Relaxed structures: TaGe2

Shear strain was applied to TaGe2 between [0001] and [1-100]. The strain is the decrease of the right angle between them, in hundredths of a radian. Only the atoms relaxed in the strained cells.

TaGe2 (P6222), relaxed in HSEsol (our DFT code):
{"group": "P6_222", "cell": {"a": 4.919, "c": 6.699}, "sites": [["Ge", "6i", 0.1634, 0.3269, 0], ["Ta", "3c", 0, 0.5, "2/3"]]}

TaGe2 (P6222), relaxed in vdW-DF-C09 (SIESTA):
{"group": "P6_222", "cell": {"a": 4.969, "c": 6.778}, "sites": [["Ge", "6i", 0.1648, 0.3295, 0], ["Ta", "3c", 0, 0.5, "2/3"]]}

TaGe2 (P6222), +0.75% shear strain between [0001] and [1-100], relaxed in r2SCAN (our DFT code):
{"group": "C2", "cell": {"a": 8.603, "b": 4.967, "c": 6.751, "beta": 90.43}, "sites": [["Ge", "4c", 0.0815, 0.2453, "1/3"], ["Ge", "4c", 0.0822, 0.7541, 0.6667], ["Ge", "4c", 0.1638, 0.0007, 0], ["Ta", "2a", 0, 0.5008, 0], ["Ta", "4c", 0.2496, 0.7495, 0.3333]]}

TaGe2 (P6222), +0.75% shear strain between [0001] and [1-100], relaxed in PBEsol (our DFT code):
{"group": "C2", "cell": {"a": 8.551, "b": 4.937, "c": 6.74, "beta": 90.43}, "sites": [["Ge", "4c", 0.0817, 0.2459, 0.3333], ["Ge", "4c", 0.0825, 0.7533, 0.6667], ["Ge", "4c", 0.1642, 0.0008, 0], ["Ta", "2a", 0, 0.5008, 0], ["Ta", "4c", 0.2496, 0.7495, 0.3333]]}

TaGe2 (P6222), +0.75% shear strain between [0001] and [1-100], relaxed in HSE06 (our DFT code):
{"group": "C2", "cell": {"a": 8.589, "b": 4.959, "c": 6.742, "beta": 90.43}, "sites": [["Ge", "4c", 0.0814, 0.245, 0.3333], ["Ge", "4c", 0.0821, 0.7543, 0.6667], ["Ge", "4c", 0.1636, 0.0007, 0], ["Ta", "2a", 0, 0.5008, 0], ["Ta", "4c", 0.2496, 0.7495, 0.3333]]}

TaGe2 (P6222), +0.75% shear strain between [0001] and [1-100], relaxed in HSEsol (our DFT code):
{"group": "C2", "cell": {"a": 8.52, "b": 4.919, "c": 6.699, "beta": 90.43}, "sites": [["Ge", "4c", 0.0814, 0.2448, 0.3333], ["Ge", "4c", 0.0821, 0.7545, 0.6667], ["Ge", "4c", 0.1635, 0.0007, 0], ["Ta", "2a", 0, 0.5008, 0], ["Ta", "4c", 0.2496, 0.7495, 0.3333]]}

TaGe2 (P6222), +0.75% shear strain between [0001] and [1-100], relaxed in vdW-DF-C09 (SIESTA):
{"group": "C2", "cell": {"a": 8.605, "b": 4.968, "c": 6.779, "beta": 90.43}, "sites": [["Ge", "4c", 0.0819, 0.2468, 0.3335], ["Ge", "4c", 0.0828, 0.7525, 0.6668], ["Ge", "4c", 0.1648, 0.001, 0.0003], ["Ta", "2a", 0, 0.5008, 0], ["Ta", "4c", 0.2495, 0.7494, 0.3333]]}

TaGe2 (P6222), +1.5% shear strain between [0001] and [1-100], relaxed in r2SCAN (our DFT code):
{"group": "C2", "cell": {"a": 8.603, "b": 4.967, "c": 6.751, "beta": 90.86}, "sites": [["Ge", "4c", 0.0812, 0.245, 0.3333], ["Ge", "4c", 0.0825, 0.7538, 0.6667], ["Ge", "4c", 0.1638, 0.0014, 0], ["Ta", "2a", 0, 0.5015, 0], ["Ta", "4c", 0.2492, 0.7491, 0.3333]]}

TaGe2 (P6222), +1.5% shear strain between [0001] and [1-100], relaxed in PBEsol (our DFT code):
{"group": "C2", "cell": {"a": 8.551, "b": 4.937, "c": 6.74, "beta": 90.86}, "sites": [["Ge", "4c", 0.0813, 0.2455, 0.3333], ["Ge", "4c", 0.0829, 0.753, 0.6667], ["Ge", "4c", 0.1642, 0.0016, 0], ["Ta", "2a", 0, 0.5017, 0], ["Ta", "4c", 0.2491, 0.749, 0.3333]]}

TaGe2 (P6222), +1.5% shear strain between [0001] and [1-100], relaxed in HSE06 (our DFT code):
{"group": "C2", "cell": {"a": 8.59, "b": 4.959, "c": 6.742, "beta": 90.86}, "sites": [["Ge", "4c", 0.0811, 0.2447, 0.3333], ["Ge", "4c", 0.0825, 0.754, 0.6667], ["Ge", "4c", 0.1636, 0.0015, 0], ["Ta", "2a", 0, 0.5016, 0], ["Ta", "4c", 0.2491, 0.749, 0.3333]]}

TaGe2 (P6222), +1.5% shear strain between [0001] and [1-100], relaxed in HSEsol (our DFT code):
{"group": "C2", "cell": {"a": 8.52, "b": 4.919, "c": 6.699, "beta": 90.86}, "sites": [["Ge", "4c", 0.081, 0.2445, "1/3"], ["Ge", "4c", 0.0825, 0.7541, 0.6667], ["Ge", "4c", 0.1635, 0.0015, 0], ["Ta", "2a", 0, 0.5016, 0], ["Ta", "4c", 0.2491, 0.7491, 0.3333]]}

TaGe2 (P6222), +1.5% shear strain between [0001] and [1-100], relaxed in vdW-DF-C09 (SIESTA):
{"group": "C2", "cell": {"a": 8.605, "b": 4.968, "c": 6.779, "beta": 90.86}, "sites": [["Ge", "4c", 0.0814, 0.2462, 0.3334], ["Ge", "4c", 0.0833, 0.7521, 0.6668], ["Ge", "4c", 0.1647, 0.0019, 0.0001], ["Ta", "2a", 0, 0.5017, 0], ["Ta", "4c", 0.2491, 0.749, 0.3334]]}

TaGe2 (P6222), +2.25% shear strain between [0001] and [1-100], relaxed in r2SCAN (our DFT code):
{"group": "C2", "cell": {"a": 8.603, "b": 4.967, "c": 6.751, "beta": 91.29}, "sites": [["Ge", "4c", 0.0809, 0.2447, 0.3333], ["Ge", "4c", 0.0829, 0.7534, 0.6667], ["Ge", "4c", 0.1638, 0.0021, 0], ["Ta", "2a", 0, 0.5023, 0], ["Ta", "4c", 0.2488, 0.7486, 0.3334]]}

TaGe2 (P6222), +2.25% shear strain between [0001] and [1-100], relaxed in PBEsol (our DFT code):
{"group": "C2", "cell": {"a": 8.552, "b": 4.937, "c": 6.74, "beta": 91.29}, "sites": [["Ge", "4c", 0.0809, 0.2452, 0.3333], ["Ge", "4c", 0.0833, 0.7526, 0.6667], ["Ge", "4c", 0.1642, 0.0024, 0], ["Ta", "2a", 0, 0.5025, 0], ["Ta", "4c", 0.2487, 0.7486, 0.3334]]}

TaGe2 (P6222), +2.25% shear strain between [0001] and [1-100], relaxed in HSE06 (our DFT code):
{"group": "C2", "cell": {"a": 8.59, "b": 4.959, "c": 6.742, "beta": 91.29}, "sites": [["Ge", "4c", 0.0807, 0.2444, 0.3333], ["Ge", "4c", 0.0828, 0.7537, 0.6667], ["Ge", "4c", 0.1636, 0.0022, 0.0001], ["Ta", "2a", 0, 0.5024, 0], ["Ta", "4c", 0.2487, 0.7485, 0.3334]]}

TaGe2 (P6222), +2.25% shear strain between [0001] and [1-100], relaxed in HSEsol (our DFT code):
{"group": "C2", "cell": {"a": 8.521, "b": 4.919, "c": 6.699, "beta": 91.29}, "sites": [["Ge", "4c", 0.0806, 0.2442, 0.3333], ["Ge", "4c", 0.0828, 0.7538, 0.6667], ["Ge", "4c", 0.1635, 0.0022, 0], ["Ta", "2a", 0, 0.5024, 0], ["Ta", "4c", 0.2487, 0.7486, 0.3334]]}

TaGe2 (P6222), +2.25% shear strain between [0001] and [1-100], relaxed in vdW-DF-C09 (SIESTA):
{"group": "C2", "cell": {"a": 8.605, "b": 4.968, "c": 6.78, "beta": 91.29}, "sites": [["Ge", "4c", 0.0809, 0.2457, 0.3333], ["Ge", "4c", 0.0837, 0.7516, 0.6667], ["Ge", "4c", 0.1648, 0.0028, 0.9999], ["Ta", "2a", 0, 0.5027, 0], ["Ta", "4c", 0.2486, 0.7486, 0.3334]]}
